Relaxed structures: Mn4PAs3

A uniaxial stress strained Mn4PAs3 along [001]. Positive strain is tensile. Indices refer to the conventional cell of the ordered crystal (Pm). The atoms and the rest of the lattice relaxed, so that the only stress is the imposed one.

Mn4PAs3 (Pm), +1.2% uniaxial strain along [001], spin-polarized, relaxed in PBEsol:
{"group": "Pm", "cell": {"a": 5.322, "b": 3.282, "c": 5.995, "beta": 90.02}, "sites": [["As", "1a", 0.1966, 0, 0.6289], ["As", "1a", 0.6978, 0, 0.2793], ["As", "1b", 0.3083, 0.5, 0.123], ["Mn", "1a", 0.0002, 0, 0.9987], ["Mn", "1a", 0.5204, 0, 0.8918], ["Mn", "1b", 0.0001, 0.5, 0.3999], ["Mn", "1b", 0.5084, 0.5, 0.5164], ["P", "1b", 0.8097, 0.5, 0.7775]]}

Mn4PAs3 (Pm), +2.4% uniaxial strain along [001], spin-polarized, relaxed in PBEsol:
{"group": "Pm", "cell": {"a": 5.306, "b": 3.267, "c": 6.066, "beta": 90.02}, "sites": [["As", "1a", 0.1968, 0, 0.3699], ["As", "1a", 0.6983, 0, 0.7219], ["As", "1b", 0.3077, 0.5, 0.8761], ["Mn", "1a", 0.5195, 0, 0.1074], ["Mn", "1a", 0.9995, 0, 0.0027], ["Mn", "1b", 0.0011, 0.5, 0.599], ["Mn", "1b", 0.5096, 0.5, 0.4841], ["P", "1b", 0.8091, 0.5, 0.2232]]}

Mn4PAs3 (Pm), +3.6% uniaxial strain along [001], spin-polarized, relaxed in PBEsol:
{"group": "Pm", "cell": {"a": 5.291, "b": 3.253, "c": 6.137, "beta": 90.07}, "sites": [["As", "1a", 0.1969, 0, 0.3687], ["As", "1a", 0.699, 0, 0.723], ["As", "1b", 0.3071, 0.5, 0.8753], ["Mn", "1a", 0.5185, 0, 0.1067], ["Mn", "1a", 0.9987, 0, 0.0042], ["Mn", "1b", 0.0021, 0.5, 0.5981], ["Mn", "1b", 0.5108, 0.5, 0.4845], ["P", "1b", 0.8084, 0.5, 0.2239]]}

Mn4PAs3 (Pm), +3.6% uniaxial strain along [001], other dimensions held, spin-polarized, relaxed in PBEsol:
{"group": "Pm", "cell": {"a": 5.337, "b": 3.297, "c": 6.137, "beta": 90.07}, "sites": [["As", "1a", 0.1984, 0, 0.6297], ["As", "1a", 0.7001, 0, 0.2786], ["As", "1b", 0.3061, 0.5, 0.1232], ["Mn", "1a", 0.5187, 0, 0.8933], ["Mn", "1a", 0.9982, 0, 0.9959], ["Mn", "1b", 0.0025, 0.5, 0.4014], ["Mn", "1b", 0.511, 0.5, 0.5156], ["P", "1b", 0.8065, 0.5, 0.7779]]}
